CoVCrO4 (Imma)

The starting structure is that of MgVCrO4 (Imma), with Mg replaced by Co.

Method
VASP relaxed the atoms and the lattice in PBE+U, with PBE PAW potentials (O, V_pv, Cr_pv, Co), a 520 eV cutoff, Gaussian smearing of 0.05 eV, U = 3.25 eV on V d, U = 3.7 eV on Cr d, U = 3.32 eV on Co d and 5×5×5 k-points along the computed cell's own vectors. r2SCAN was run once at that geometry, with no U, from the same starting spins. Its potential for Cr has the 3p shell in the core. The spins are collinear and spin–orbit coupling is left out, so no moment has an orbital part. An atom's moment is the part within a sphere round it, so the atoms' moments needn't add up to the cell's. In a test, such moments on V to Ni lay typically 0.2 to 0.4 μB from measured ordered moments. In a test, a search of spin orders like the one below ended with antiparallel spins for three in four known antiferromagnets, and with parallel ones for seven in eight ferromagnets.

Computing times, on virtual CPUs of a shared Intel Xeon server
Method | k-points | Work | Runs | Total CPU time
PBE+U (VASP) | 5×5×5 | 1 cell of 14 atoms, relaxed | 7 | 1.9 h
r2SCAN (VASP) | 5×5×5 | 1 cell of 14 atoms, fixed geometry | 1 | 28 min
A total includes any relaxation, mostly from another method's geometry, and further runs for band edges, spin states, other properties or references, whose cells and meshes can differ.

The PBE+U formation energy is against the pure elements, each relaxed by the same method but with no U on V, Cr or Co. It includes the fitted corrections of Wang et al. (2021) that the Materials Project uses: −0.687 eV for each O, −1.700 eV for each V, −1.999 eV for each Cr and −1.638 eV for each Co. In a test on known compounds, such values lay typically 0.05 eV per atom from measured enthalpies, and over 0.18 in one case of ten. It doesn't show whether the crystal is stable against other compounds.

Structure
The crystal is orthorhombic, Imma (No. 74), with a = 6.002 Å, b = 6.021 Å, c = 8.539 Å. These and the sites are of the conventional cell, and the computed one has 14 atoms.

Element | Site | Position | Spin moment in PBE+U (μB) | Spin moment in r2SCAN (μB)
O | 8h | 0, 0.0236, 0.7415 | −0.06 | −0.06
O | 8i | 0.2294, 1/4, 0.5117 | −0.06 | −0.07
V | 4b | 0, 0, 1/2 | 1.87 | 1.82
Cr | 4d | 1/4, 1/4, 3/4 | 2.94 | 2.89
Co | 4e | 0, 1/4, 0.1247 | −2.66 | −2.58

Results
Property | Method and value
Net spin moment of the 14-atom cell | PBE+U gives 4.00 μB, r2SCAN gives 4.00 μB
Formation energy | PBE+U gives −2.178 eV/atom
Volume | PBE+U gives 11.02 Å³ per atom

In PBE+U the state given has antiparallel spins that don't cancel, and a gap at the computed k-points. Its spins started with sizes of 3 μB on V, 4 μB on Cr and 4 μB on Co. The crystal was first relaxed from a start with parallel spins, and two other patterns of signs were then tried at that geometry. The lower lay 40 meV per atom of Co, Cr or V below the first state, so it was relaxed in its turn and is the one given. The first had parallel spins, with a net moment of 16.00 μB for this cell. An order that wasn't tried may lie lower. The relaxation kept the symmetry of the atoms and their starting spins. Any distortions of under 0.02 Å were then averaged out.